Hg2SnSiP4 (Ama2)

This crystal was derived from Hg2SnSiP4 (I-4) by rearranging the Sn and Hg atoms into a pattern of space group Ama2.

Method
We optimised the atoms and lattice with plane-wave r2SCAN in VASP, keeping the symmetry. For comparison we relaxed it with the machine-learned potential PET-MAD-S 1.6+D3(BJ).

Computing times, on virtual CPUs of a shared Intel Xeon server
Method | k-points | One run
r2SCAN (VASP) | 4×4×3 | not given
r2SCAN (GPAW) | 4×4×3 | 13 min on 8 CPUs
TASK (GPAW) | 4×4×3 | 10 min on 6 CPUs
mTASK (VASP) | 4×4×3 | not given
CAM-B3LYP (VASP) | 2×2×2 | not given
HSE06 (VASP) | 2×2×2 | not given
PET-MAD-S 1.6+D3(BJ) | n/a | under 1 s on 1 CPU
One run is the wall time to compute the 16-atom cell from scratch, at fixed geometry with those k-points, plus any analysis of its bands, orbitals and charges, which differs between methods.

The formation energy's elemental references include orthorhombic P.

Structure
data_Hg2SnSiP4
_symmetry_space_group_name_H-M 'Ama2'
_symmetry_Int_Tables_number 40
_cell_length_a 8.191
_cell_length_b 8.165
_cell_length_c 11.189
_cell_angle_alpha 90
_cell_angle_beta 90
_cell_angle_gamma 90
loop_
_atom_site_label
_atom_site_fract_x
_atom_site_fract_y
_atom_site_fract_z
Si1 0.25 0.2631 0.2505
P1 0.0242 0.2437 0.1338
P2 0.25 0.4751 0.3692
P3 0.25 0.0215 0.3647
Sn1 0 0 0.5079
Hg1 0 0 0.9921
Hg2 0.25 0.2341 0.7481

Si has 4 P at 2.18 to 2.35 Å; Sn has 4 P at 2.53 to 2.61 Å; Hg has 4 P at 2.47 to 2.68 Å.

Stability
At 0 K, PET-MAD-S 1.6+D3(BJ) finds no imaginary vibration in a supercell of 64 atoms. In r2SCAN another ordering, of space group C2, lies 42 meV/atom lower.

Properties
Property | r2SCAN | PET-MAD-S 1.6+D3(BJ)
Formation energy (eV/atom) | −0.010 | −0.034
Volume per atom (Å³) | 23.38 | 22.92
Bulk modulus (GPa) | n/a | 71

It has no band gap in r2SCAN.